Relaxed structures: Co5Pd

Biaxial strain was applied to Co5Pd in the (110) plane. Positive strain is tensile. Indices refer to the conventional cell of the ordered crystal (P4/mmm). On the cubic axes of the simpler crystal in which Co and Pd aren't told apart, (110) is of the type {100}. The atoms and the rest of the lattice relaxed, so that the only stress is the imposed one.

Co5Pd (P4/mmm), -1.5% biaxial strain in the (110) plane, spin-polarized, relaxed in PBEsol (VASP):
{"group": "Cmmm", "cell": {"a": 3.535, "b": 3.651, "c": 10.236}, "sites": [["Co", "2c", 0, 0.5, 0.5], ["Co", "4k", 0, 0, 0.3406], ["Co", "4l", 0, 0.5, 0.1848], ["Pd", "2a", 0, 0, 0]]}

Co5Pd (P4/mmm), +1.5% biaxial strain in the (110) plane, spin-polarized, relaxed in PBEsol (VASP):
{"group": "Cmmm", "cell": {"a": 3.525, "b": 3.643, "c": 10.547}, "sites": [["Co", "2c", 0, 0.5, 0.5], ["Co", "4k", 0, 0, 0.3402], ["Co", "4l", 0, 0.5, 0.1842], ["Pd", "2a", 0, 0, 0]]}

Co5Pd (P4/mmm), +3% biaxial strain in the (110) plane, spin-polarized, relaxed in PBEsol (VASP):
{"group": "Cmmm", "cell": {"a": 3.46, "b": 3.697, "c": 10.703}, "sites": [["Co", "2c", 0, 0.5, 0.5], ["Co", "4k", 0, 0, 0.3401], ["Co", "4l", 0, 0.5, 0.1839], ["Pd", "2a", 0, 0, 0]]}

Co5Pd (P4/mmm), +3% biaxial strain in the (110) plane, other dimensions held, spin-polarized, relaxed in PBEsol (VASP):
{"group": "Cmmm", "cell": {"a": 3.589, "b": 3.697, "c": 10.703}, "sites": [["Co", "2c", 0, 0.5, 0.5], ["Co", "4k", 0, 0, 0.3401], ["Co", "4l", 0, 0.5, 0.1847], ["Pd", "2a", 0, 0, 0]]}
